Relaxed structures: CaPdCoAs2

In CaPdCoAs2, every As atom was replaced by P or Sb. Each began in the structure of CaPdCoAs2, and the atoms and the lattice relaxed within its symmetry.

CaPdCoAs2 (P-4m2), spin-polarized, relaxed in PBE (Quantum ESPRESSO):
{"group": "P-4m2", "cell": {"a": 4.169, "c": 10.462}, "sites": [["As", "2g", 0, 0.5, 0.6268], ["As", "2g", 0, 0.5, 0.8732], ["Ca", "2g", 0, 0.5, 0.25], ["Co", "1a", 0, 0, 0], ["Co", "1c", 0.5, 0.5, 0.5], ["Pd", "1b", 0.5, 0.5, 0], ["Pd", "1d", 0, 0, 0.5]]}

CaPdCoSb2 (I-4m2), held on the lattice of CaPdCoAs2, spin-polarized, relaxed in PBE (Quantum ESPRESSO):
{"group": "I-4m2", "cell": {"a": 4.168, "c": 10.46}, "sites": [["Ca", "2a", 0, 0, 0], ["Co", "2d", 0, 0.5, 0.75], ["Pd", "2c", 0, 0.5, 0.25], ["Sb", "4e", 0, 0, 0.3753]]}
